Relaxed structures: In3Ga2N2Sb3

In In3Ga2N2Sb3, a fraction x of the N atoms was replaced by As. Every composition used one cell of 10 atoms with 2 of these sites, and the atoms and the lattice relaxed.

In3Ga2N2Sb3 (C2), relaxed in N12 (VASP):
{"group": "C2", "cell": {"a": 12.535, "b": 5.761, "c": 8.803, "beta": 133.51}, "sites": [["Ga", "4c", 0.2206, 0.0351, 0.1577], ["In", "2b", 0, 0.2032, 0.5], ["In", "4c", 0.1433, 0.6119, 0.3523], ["N", "4c", 0.1993, 0.3662, 0.593], ["Sb", "2a", 0, 0.3171, 0], ["Sb", "4c", 0.1059, 0.8517, 0.7974]]}

In3Ga2AsNSb3 (P1), relaxed in PBEsol (VASP):
10
Lattice="6.6106 -3.0052 -0.0359 6.5958 2.9726 -0.0505 -6.6459 0.0005 6.6578" pbc="T T T"
Sb 6.545 -1.093 0.026
In 8.883 0.372 0.635
N 4.006 2.168 1.305
Ga -1.03 0.245 1.88
Sb 1.263 -0.876 2.642
In 3.361 0.994 3.058
Sb 5.241 -0.955 3.794
Ga 7.316 0.454 4.578
As 2.641 2.151 5.333
In -2.112 0.862 6.265

In3Ga2AsNSb3 (P1), relaxed in N12 (VASP):
10
Lattice="6.6141 -3.0033 -0.0349 6.6007 2.974 -0.0492 -6.6489 -0.0007 6.6545" pbc="T T T"
Sb 6.555 -1.091 0.031
In 8.889 0.382 0.637
N 4.012 2.169 1.305
Ga -1.034 0.248 1.878
Sb 1.258 -0.877 2.642
In 3.362 0.986 3.059
Sb 5.251 -0.949 3.797
Ga 7.323 0.458 4.582
As 2.642 2.154 5.326
In -2.115 0.853 6.257

In3Ga2As2Sb3 (C2), relaxed in N12 (VASP):
{"group": "C2", "cell": {"a": 13.8, "b": 6.194, "c": 9.734, "beta": 134.8}, "sites": [["As", "4c", 0.2044, 0.3645, 0.6085], ["Ga", "4c", 0.2046, 0.0835, 0.1104], ["In", "2b", 0, 0.1303, 0.5], ["In", "4c", 0.1084, 0.6017, 0.3086], ["Sb", "2a", 0, 0.3208, 0], ["Sb", "4c", 0.1099, 0.8497, 0.8093]]}
